Relaxed structures: Na2MgZrSe4

One point defect at a time was put into Na2MgZrSe4: Mg vacancy; Se vacancy (next to 2 Mg, 3 Na and 1 Zr); Na-on-Zr antisite. The perfect cell has 32 atoms. Its lattice was held, and the atoms relaxed.

A neutral Mg vacancy in Na2MgZrSe4 (P2/m), 32-atom cell, spin-polarized, relaxed in r2SCAN (VASP):
{"group": "C2/m", "cell": {"a": 13.63, "b": 15.726, "c": 8.233, "beta": 123.6}, "sites": [["Mg", "2c", 0, 0, 0.5], ["Mg", "4h", 0, 0.252, 0.5], ["Na", "2a", 0, 0, 0], ["Na", "2b", 0, 0.5, 0], ["Na", "4g", 0, 0.2458, 0], ["Na", "8j", 0.2485, 0.376, 0.9971], ["Se", "4i", 0.2433, 0, 0.724], ["Se", "4i", 0.2443, 0.5, 0.719], ["Se", "8j", 0.0135, 0.3711, 0.2753], ["Se", "8j", 0.0141, 0.1249, 0.2844], ["Se", "8j", 0.2424, 0.2503, 0.7224], ["Zr", "8j", 0.2422, 0.3761, 0.4956]]}

A neutral Mg vacancy in Na2MgZrSe4 (P2/m), 32-atom cell, spin-polarized, relaxed in PBEsol (VASP):
{"group": "C2/m", "cell": {"a": 13.534, "b": 15.591, "c": 8.221, "beta": 123.36}, "sites": [["Mg", "2c", 0, 0, 0.5], ["Mg", "4h", 0, 0.2524, 0.5], ["Na", "2a", 0, 0, 0], ["Na", "2b", 0, 0.5, 0], ["Na", "4g", 0, 0.2477, 0], ["Na", "8j", 0.2486, 0.3758, 0.9969], ["Se", "4i", 0.2423, 0.5, 0.7166], ["Se", "4i", 0.2425, 0, 0.7219], ["Se", "8j", 0.0137, 0.373, 0.2778], ["Se", "8j", 0.0145, 0.1254, 0.2851], ["Se", "8j", 0.2423, 0.25, 0.721], ["Zr", "8j", 0.2427, 0.3761, 0.4966]]}

A neutral Se vacancy (next to 2 Mg, 3 Na and 1 Zr) in Na2MgZrSe4 (P2/m), 32-atom cell, spin-polarized, relaxed in r2SCAN (VASP):
31
Lattice="4.5541 0 6.8583 -6.8152 7.8628 -0.0019 -6.8152 -7.8628 -0.0019" pbc="T T T"
Na -6.804 -3.983 0.017
Na -6.82 0 0
Na 0.004 0 0.026
Na -6.804 3.983 0.017
Na -3.324 -2.089 0.111
Na -3.324 2.089 0.111
Se -5.671 -1.954 1.832
Se -8.98 0 1.811
Se -5.671 1.954 1.832
Se -2.352 -4.079 1.889
Se -2.352 4.079 1.889
Se -5.703 -5.968 2.04
Se -2.227 0 2.003
Se -5.703 5.968 2.04
Mg -1.268 -2.193 3.239
Zr -11.026 0 3.217
Mg -1.268 2.193 3.239
Zr -4.552 0 3.449
Zr -4.544 -3.753 3.454
Mg -7.917 -1.995 3.497
Mg -7.917 1.995 3.497
Zr -4.544 3.753 3.454
Se -6.807 -3.996 4.943
Se -6.809 0 4.932
Se -6.807 3.996 4.943
Se -3.507 -5.958 4.966
Se -3.333 -1.951 5.013
Se -3.333 1.951 5.013
Se -3.507 5.958 4.966
Na -5.747 -1.954 6.8
Na -5.747 1.954 6.8

A neutral Se vacancy (next to 2 Mg, 3 Na and 1 Zr) in Na2MgZrSe4 (P2/m), 32-atom cell, spin-polarized, relaxed in PBEsol (VASP):
31
Lattice="4.5203 0 6.8668 -6.767 7.7956 -0.0004 -6.767 -7.7956 -0.0004" pbc="T T T"
Na -6.764 -3.949 0.018
Na -6.758 0 0.001
Na -0.003 0 0.026
Na -6.764 3.949 0.018
Na -3.303 -2.057 0.114
Na -3.303 2.057 0.114
Se -8.896 0 1.826
Se -2.341 -4.054 1.891
Se -5.627 -1.94 1.852
Se -5.627 1.94 1.852
Se -2.341 4.054 1.891
Se -5.661 -5.913 2.046
Se -2.226 0 2.01
Se -5.661 5.913 2.046
Zr -10.946 0 3.217
Mg -1.265 -2.166 3.251
Mg -1.265 2.166 3.251
Zr -4.504 -3.757 3.46
Mg -7.86 -1.979 3.504
Zr -4.536 0 3.455
Mg -7.86 1.979 3.504
Zr -4.504 3.757 3.46
Se -6.753 -3.972 4.945
Se -6.755 0 4.943
Se -6.753 3.972 4.945
Se -3.482 -5.904 4.968
Se -3.319 -1.929 5.006
Se -3.319 1.929 5.006
Se -3.482 5.904 4.968
Na -5.709 -1.944 6.806
Na -5.709 1.944 6.806

A neutral Na-on-Zr antisite in Na2MgZrSe4 (P2/m), 32-atom cell, relaxed in r2SCAN (VASP):
{"group": "C2/m", "cell": {"a": 13.63, "b": 15.726, "c": 8.233, "beta": 123.6}, "sites": [["Mg", "8j", 0.246, 0.1234, 0.5], ["Na", "2a", 0, 0, 0], ["Na", "2b", 0, 0.5, 0], ["Na", "2c", 0, 0, 0.5], ["Na", "4g", 0, 0.2558, 0], ["Na", "8j", 0.2477, 0.1233, 0.9903], ["Se", "4i", 0.2365, 0.5, 0.7237], ["Se", "4i", 0.2452, 0.5, 0.2732], ["Se", "8j", 0.0066, 0.3766, 0.2795], ["Se", "8j", 0.0088, 0.1352, 0.2684], ["Se", "8j", 0.2376, 0.2532, 0.7198], ["Zr", "2d", 0, 0.5, 0.5], ["Zr", "4h", 0, 0.2447, 0.5]]}

A neutral Na-on-Zr antisite in Na2MgZrSe4 (P2/m), 32-atom cell, relaxed in PBEsol (VASP):
{"group": "C2/m", "cell": {"a": 13.534, "b": 15.591, "c": 8.221, "beta": 123.36}, "sites": [["Mg", "8j", 0.2467, 0.1235, 0.5015], ["Na", "2a", 0, 0, 0], ["Na", "2b", 0, 0.5, 0], ["Na", "2c", 0, 0, 0.5], ["Na", "4g", 0, 0.2565, 0], ["Na", "8j", 0.2469, 0.123, 0.9887], ["Se", "4i", 0.2357, 0.5, 0.7227], ["Se", "4i", 0.2448, 0.5, 0.2727], ["Se", "8j", 0.0064, 0.3768, 0.2803], ["Se", "8j", 0.0096, 0.1362, 0.2694], ["Se", "8j", 0.2373, 0.2543, 0.7194], ["Zr", "2d", 0, 0.5, 0.5], ["Zr", "4h", 0, 0.2455, 0.5]]}
